Relaxed structures: Hg2Mg3S4Se

Biaxial strain was applied to Hg2Mg3S4Se in the (0001) plane. Positive strain is tensile. Indices refer to the conventional cell of the ordered crystal (R3m). The atoms and the rest of the lattice relaxed, so that the only stress is the imposed one.

Hg2Mg3S4Se (R3m), -2% biaxial strain in the (0001) plane, relaxed in PBEsol (VASP):
{"group": "R3m", "cell": {"a": 4.034, "c": 50.866}, "sites": [["Hg", "3a", 0, 0, 0.4706], ["Hg", "3a", 0, 0, 0.7356], ["Mg", "3a", 0, 0, 0.2655], ["Mg", "3a", 0, 0, 0.8685], ["Mg", "3a", 0, 0, 0.9952], ["S", "3a", 0, 0, 0.3135], ["S", "3a", 0, 0, 0.5205], ["S", "3a", 0, 0, 0.7847], ["S", "3a", 0, 0, 0.9167], ["Se", "3a", 0, 0, 0.0459]]}

Hg2Mg3S4Se (R3m), -1% biaxial strain in the (0001) plane, relaxed in PBEsol (VASP):
{"group": "R3m", "cell": {"a": 4.075, "c": 50.373}, "sites": [["Hg", "3a", 0, 0, 0.2649], ["Hg", "3a", 0, 0, 0.5298], ["Mg", "3a", 0, 0, 0.0051], ["Mg", "3a", 0, 0, 0.1317], ["Mg", "3a", 0, 0, 0.7347], ["S", "3a", 0, 0, 0.083], ["S", "3a", 0, 0, 0.215], ["S", "3a", 0, 0, 0.4792], ["S", "3a", 0, 0, 0.6862], ["Se", "3a", 0, 0, 0.9539]]}

Hg2Mg3S4Se (R3m), +1% biaxial strain in the (0001) plane, relaxed in PBEsol (VASP):
{"group": "R3m", "cell": {"a": 4.157, "c": 49.354}, "sites": [["Hg", "3a", 0, 0, 0.2659], ["Hg", "3a", 0, 0, 0.5305], ["Mg", "3a", 0, 0, 0.0059], ["Mg", "3a", 0, 0, 0.1322], ["Mg", "3a", 0, 0, 0.735], ["S", "3a", 0, 0, 0.0822], ["S", "3a", 0, 0, 0.2144], ["S", "3a", 0, 0, 0.4784], ["S", "3a", 0, 0, 0.6855], ["Se", "3a", 0, 0, 0.9534]]}

Hg2Mg3S4Se (R3m), +2% biaxial strain in the (0001) plane, relaxed in PBEsol (VASP):
{"group": "R3m", "cell": {"a": 4.198, "c": 48.828}, "sites": [["Hg", "3a", 0, 0, 0.4692], ["Hg", "3a", 0, 0, 0.7336], ["Mg", "3a", 0, 0, 0.2649], ["Mg", "3a", 0, 0, 0.8676], ["Mg", "3a", 0, 0, 0.9937], ["S", "3a", 0, 0, 0.3149], ["S", "3a", 0, 0, 0.522], ["S", "3a", 0, 0, 0.7859], ["S", "3a", 0, 0, 0.9182], ["Se", "3a", 0, 0, 0.0468]]}

Hg2Mg3S4Se (R3m), +2% biaxial strain in the (0001) plane, other dimensions held, relaxed in PBEsol (VASP):
{"group": "R3m", "cell": {"a": 4.198, "c": 49.865}, "sites": [["Hg", "3a", 0, 0, 0.4694], ["Hg", "3a", 0, 0, 0.7341], ["Mg", "3a", 0, 0, 0.2651], ["Mg", "3a", 0, 0, 0.8678], ["Mg", "3a", 0, 0, 0.9944], ["S", "3a", 0, 0, 0.3145], ["S", "3a", 0, 0, 0.5213], ["S", "3a", 0, 0, 0.7855], ["S", "3a", 0, 0, 0.9176], ["Se", "3a", 0, 0, 0.0469]]}
